Relaxed structures: YAlGeO5

Biaxial strain was applied to YAlGeO5 in the (010) plane. Positive strain is tensile. The atoms and the rest of the lattice relaxed, so that the only stress is the imposed one.

YAlGeO5 (Pbam), relaxed in r2SCAN (VASP):
{"group": "Pbam", "cell": {"a": 7.247, "b": 8.336, "c": 5.614}, "sites": [["Al", "4e", 0, 0, 0.2497], ["Ge", "4h", 0.1195, 0.6442, 0.5], ["O", "4f", 0, 0.5, 0.2858], ["O", "4g", 0.1613, 0.0535, 0], ["O", "4h", 0.1537, 0.0693, 0.5], ["O", "8i", 0.1058, 0.7879, 0.2542], ["Y", "4g", 0.1429, 0.3262, 0]]}

YAlGeO5 (Pbam), relaxed in PBEsol (Quantum ESPRESSO):
{"group": "Pbam", "cell": {"a": 7.233, "b": 8.33, "c": 5.618}, "sites": [["Al", "4e", 0, 0, 0.2488], ["Ge", "4h", 0.1193, 0.6447, 0.5], ["O", "4f", 0, 0.5, 0.2845], ["O", "4g", 0.1631, 0.0538, 0], ["O", "4h", 0.153, 0.0702, 0.5], ["O", "8i", 0.1064, 0.7875, 0.2519], ["Y", "4g", 0.142, 0.326, 0]]}

YAlGeO5 (Pbam), +1.5% biaxial strain in the (010) plane, relaxed in r2SCAN (VASP):
{"group": "Pbam", "cell": {"a": 7.356, "b": 8.253, "c": 5.698}, "sites": [["Al", "4e", 0, 0, 0.2506], ["Ge", "4h", 0.1208, 0.6449, 0.5], ["O", "4f", 0, 0.5, 0.2882], ["O", "4g", 0.1587, 0.0545, 0], ["O", "4h", 0.1531, 0.0718, 0.5], ["O", "8i", 0.1075, 0.7888, 0.2548], ["Y", "4g", 0.1454, 0.3274, 0]]}

YAlGeO5 (Pbam), +1.5% biaxial strain in the (010) plane, relaxed in PBEsol (Quantum ESPRESSO):
{"group": "Pbam", "cell": {"a": 7.342, "b": 8.245, "c": 5.703}, "sites": [["Al", "4e", 0, 0, 0.2497], ["Ge", "4h", 0.1207, 0.6453, 0.5], ["O", "4f", 0, 0.5, 0.2869], ["O", "4g", 0.1605, 0.0548, 0], ["O", "4h", 0.1522, 0.0729, 0.5], ["O", "8i", 0.1083, 0.7884, 0.2524], ["Y", "4g", 0.1445, 0.3272, 0]]}

YAlGeO5 (Pbam), +3% biaxial strain in the (010) plane, relaxed in r2SCAN (VASP):
{"group": "Pbam", "cell": {"a": 7.464, "b": 8.17, "c": 5.783}, "sites": [["Al", "4e", 0, 0, 0.2516], ["Ge", "4h", 0.122, 0.6456, 0.5], ["O", "4f", 0, 0.5, 0.2905], ["O", "4g", 0.1561, 0.0558, 0], ["O", "4h", 0.1525, 0.0747, 0.5], ["O", "8i", 0.1096, 0.79, 0.2558], ["Y", "4g", 0.1487, 0.3292, 0]]}

YAlGeO5 (Pbam), +3% biaxial strain in the (010) plane, relaxed in PBEsol (Quantum ESPRESSO):
{"group": "Pbam", "cell": {"a": 7.45, "b": 8.161, "c": 5.787}, "sites": [["Al", "4e", 0, 0, 0.2508], ["Ge", "4h", 0.122, 0.6459, 0.5], ["O", "4f", 0, 0.5, 0.2892], ["O", "4g", 0.1577, 0.056, 0], ["O", "4h", 0.1514, 0.0758, 0.5], ["O", "8i", 0.1107, 0.7896, 0.2535], ["Y", "4g", 0.1479, 0.329, 0]]}

YAlGeO5 (Pbam), +4.5% biaxial strain in the (010) plane, relaxed in r2SCAN (VASP):
{"group": "Pbam", "cell": {"a": 7.573, "b": 8.087, "c": 5.867}, "sites": [["Al", "4e", 0, 0, 0.2527], ["Ge", "4h", 0.1234, 0.6461, 0.5], ["O", "4f", 0, 0.5, 0.2928], ["O", "4g", 0.1533, 0.0574, 0], ["O", "4h", 0.1517, 0.0778, 0.5], ["O", "8i", 0.1123, 0.7915, 0.2573], ["Y", "4g", 0.1529, 0.3315, 0]]}

YAlGeO5 (Pbam), +4.5% biaxial strain in the (010) plane, relaxed in PBEsol (Quantum ESPRESSO):
{"group": "Pbam", "cell": {"a": 7.559, "b": 8.076, "c": 5.871}, "sites": [["Al", "4e", 0, 0, 0.252], ["Ge", "4h", 0.1235, 0.6464, 0.5], ["O", "4f", 0, 0.5, 0.2915], ["O", "4g", 0.1548, 0.0576, 0], ["O", "4h", 0.1505, 0.079, 0.5], ["O", "8i", 0.1137, 0.7911, 0.2551], ["Y", "4g", 0.1524, 0.3313, 0]]}

YAlGeO5 (Pbam), +4.5% biaxial strain in the (010) plane, other dimensions held, relaxed in r2SCAN (VASP):
{"group": "Pbam", "cell": {"a": 7.573, "b": 8.336, "c": 5.867}, "sites": [["Al", "4e", 0, 0, 0.2523], ["Ge", "4h", 0.1218, 0.6441, 0.5], ["O", "4f", 0, 0.5, 0.2917], ["O", "4g", 0.1538, 0.055, 0], ["O", "4h", 0.154, 0.0726, 0.5], ["O", "8i", 0.1081, 0.7892, 0.258], ["Y", "4g", 0.1532, 0.3278, 0]]}

YAlGeO5 (Pbam), +4.5% biaxial strain in the (010) plane, other dimensions held, relaxed in PBEsol (Quantum ESPRESSO):
{"group": "Pbam", "cell": {"a": 7.559, "b": 8.33, "c": 5.871}, "sites": [["Al", "4e", 0, 0, 0.2516], ["Ge", "4h", 0.1218, 0.6443, 0.5], ["O", "4f", 0, 0.5, 0.2904], ["O", "4g", 0.1554, 0.0553, 0], ["O", "4h", 0.153, 0.0736, 0.5], ["O", "8i", 0.1091, 0.7888, 0.2557], ["Y", "4g", 0.1529, 0.3275, 0]]}
